Relaxed structures: Zr2FeSi3

In Zr2FeSi3, every Fe atom was replaced by Co, Ni or Ru. Each began in the structure of Zr2FeSi3, and the atoms and the lattice relaxed within its symmetry.

Zr2FeSi3 (P63/mmc), relaxed in r2SCAN (our DFT code):
{"group": "P6_3/mmc", "cell": {"a": 5.096, "c": 7.738}, "sites": [["Fe", "2a", 0, 0, 0], ["Si", "6h", 0.1651, 0.3301, 0.75], ["Zr", "4f", "1/3", "2/3", 0.0634]]}

Zr2FeSi3 (P63/mmc), relaxed in vdW-DF3-opt1 (Quantum ESPRESSO):
{"group": "P6_3/mmc", "cell": {"a": 5.103, "c": 7.703}, "sites": [["Fe", "2a", 0, 0, 0], ["Si", "6h", 0.1655, 0.3311, 0.75], ["Zr", "4f", "1/3", "2/3", 0.0635]]}

Zr2FeSi3 (P63/mmc), relaxed in HISS (our DFT code):
{"group": "P6_3/mmc", "cell": {"a": 5.075, "c": 7.685}, "sites": [["Fe", "2a", 0, 0, 0], ["Si", "6h", 0.1664, 0.3327, 0.75], ["Zr", "4f", "1/3", "2/3", 0.0634]]}

Zr2FeSi3 (P63/mmc), relaxed in HSE06 (our DFT code):
{"group": "P6_3/mmc", "cell": {"a": 5.096, "c": 7.686}, "sites": [["Fe", "2a", 0, 0, 0], ["Si", "6h", 0.1654, 0.3309, 0.75], ["Zr", "4f", "1/3", "2/3", 0.0632]]}

Zr2CoSi3 (P63/mmc), relaxed in PBEsol (VASP):
{"group": "P6_3/mmc", "cell": {"a": 5.065, "c": 7.706}, "sites": [["Co", "2a", 0, 0, 0], ["Si", "6h", 0.1666, 0.3332, 0.75], ["Zr", "4f", "1/3", "2/3", 0.0652]]}

Zr2CoSi3 (P63/mmc), relaxed in vdW-DF3-opt1 (Quantum ESPRESSO):
{"group": "P6_3/mmc", "cell": {"a": 5.086, "c": 7.72}, "sites": [["Co", "2a", 0, 0, 0], ["Si", "6h", 0.1666, 0.3332, 0.75], ["Zr", "4f", "1/3", "2/3", 0.0651]]}

Zr2CoSi3 (P63/mmc), relaxed in HISS (our DFT code):
{"group": "P6_3/mmc", "cell": {"a": 5.056, "c": 7.693}, "sites": [["Co", "2a", 0, 0, 0], ["Si", "6h", 0.1655, 0.3309, 0.75], ["Zr", "4f", "1/3", "2/3", 0.0644]]}

Zr2CoSi3 (P63/mmc), relaxed in HSE06 (our DFT code):
{"group": "P6_3/mmc", "cell": {"a": 5.078, "c": 7.71}, "sites": [["Co", "2a", 0, 0, 0], ["Si", "6h", 0.1659, 0.3317, 0.75], ["Zr", "4f", "1/3", "2/3", 0.0645]]}

Zr2NiSi3 (P63/mmc), relaxed in PBEsol (VASP):
{"group": "P6_3/mmc", "cell": {"a": 5.042, "c": 7.856}, "sites": [["Ni", "2a", 0, 0, 0], ["Si", "6h", 0.168, 0.3361, 0.75], ["Zr", "4f", "1/3", "2/3", 0.0668]]}

Zr2NiSi3 (P63/mmc), relaxed in vdW-DF3-opt1 (Quantum ESPRESSO):
{"group": "P6_3/mmc", "cell": {"a": 5.062, "c": 7.88}, "sites": [["Ni", "2a", 0, 0, 0], ["Si", "6h", 0.1681, 0.3362, 0.75], ["Zr", "4f", "1/3", "2/3", 0.0667]]}

Zr2NiSi3 (P63/mmc), relaxed in HISS (our DFT code):
{"group": "P6_3/mmc", "cell": {"a": 5.035, "c": 7.884}, "sites": [["Ni", "2a", 0, 0, 0], ["Si", "6h", 0.1675, 0.335, 0.75], ["Zr", "4f", "1/3", "2/3", 0.0663]]}

Zr2NiSi3 (P63/mmc), relaxed in HSE06 (our DFT code):
{"group": "P6_3/mmc", "cell": {"a": 5.053, "c": 7.9}, "sites": [["Ni", "2a", 0, 0, 0], ["Si", "6h", 0.1677, 0.3353, 0.75], ["Zr", "4f", "1/3", "2/3", 0.0664]]}

Zr2RuSi3 (P63/mmc), relaxed in PBEsol (VASP):
{"group": "P6_3/mmc", "cell": {"a": 5.152, "c": 7.859}, "sites": [["Ru", "2a", 0, 0, 0], ["Si", "6h", 0.1705, 0.3411, 0.75], ["Zr", "4f", "1/3", "2/3", 0.0657]]}

Zr2RuSi3 (P63/mmc), relaxed in vdW-DF3-opt1 (Quantum ESPRESSO):
{"group": "P6_3/mmc", "cell": {"a": 5.174, "c": 7.876}, "sites": [["Ru", "2a", 0, 0, 0], ["Si", "6h", 0.1708, 0.3416, 0.75], ["Zr", "4f", "1/3", "2/3", 0.0659]]}

Zr2RuSi3 (P63/mmc), relaxed in HISS (our DFT code):
{"group": "P6_3/mmc", "cell": {"a": 5.142, "c": 7.86}, "sites": [["Ru", "2a", 0, 0, 0], ["Si", "6h", 0.17, 0.34, 0.75], ["Zr", "4f", "1/3", "2/3", 0.0654]]}

Zr2RuSi3 (P63/mmc), relaxed in HSE06 (our DFT code):
{"group": "P6_3/mmc", "cell": {"a": 5.163, "c": 7.868}, "sites": [["Ru", "2a", 0, 0, 0], ["Si", "6h", 0.17, 0.3399, 0.75], ["Zr", "4f", "1/3", "2/3", 0.0656]]}
